Crystal record: CrGa2Bi2 (Ibam)

This crystal was built from CrGa2Sb2 (Ibam) by replacing Sb by Bi.

PBEsol: plane-wave DFT (VASP), gave the structure
MGGAC: meta-GGA DFT (VASP), at the PBEsol geometry

Computing times, on virtual CPUs of a shared Intel Xeon server
Method | k-points | One run
PBEsol (VASP) | 8×8×8 | not given
MGGAC (VASP) | 8×8×8 | not given
r2SCAN (VASP) | 8×8×8 | not given
PBEsol+DMFT (w2dynamics) | 6×6×6 | 7.3 min on 8 CPUs
One run is the wall time to compute the 10-atom cell from scratch, at fixed geometry with those k-points, plus any analysis of its bands, orbitals and charges, which differs between methods. DMFT's k-points and times are for primitive cells, which can have fewer atoms, and one run covers its bands and all the iterations of its loop.

MGGAC is a meta-GGA whose exchange comes from a model hole and depends on the kinetic energy density alone. The density of states is a broadened average over interpolated bands, and can be 20% or more from the value at the Fermi level itself. The spins were started parallel, and another order may lie lower.

Method | Formation energy (eV/atom) | Spin moment per atom (μB) | Volume per atom (Å³) | Density of states at E_F (states/eV per atom)
PBEsol | 0.085 | 0.39 | 22.08 | 0.26
MGGAC | n/a | 0.41 | n/a | 0.18

It has no band gap in PBEsol, and the states at the Fermi level are mainly Cr d. The machine-learned potential SevenNet-0 has no result, as it relaxes the crystal to another structure. Dynamical mean-field theory (PBEsol+DMFT in w2dynamics; U = 4.5 eV and J = 0.7 eV on Cr d) describes the paramagnet at 600 K. Such results depend on U and J. The paramagnet is a bad metal, in which d electrons of Cr scatter too strongly to form quasiparticles, so it has no mass enhancement. It has unscreened d moments of up to 2.3 μB.

In PBEsol it is unstable against its elements.

data_CrGa2Bi2
_symmetry_space_group_name_H-M 'Ibam'
_symmetry_Int_Tables_number 72
_cell_length_a 5.937
_cell_length_b 12.855
_cell_length_c 5.786
_cell_angle_alpha 90
_cell_angle_beta 90
_cell_angle_gamma 90
loop_
_atom_site_label
_atom_site_fract_x
_atom_site_fract_y
_atom_site_fract_z
Cr1 0 0 0.25
Ga1 0.3084 0.0803 0
Bi1 0.2573 0.3468 0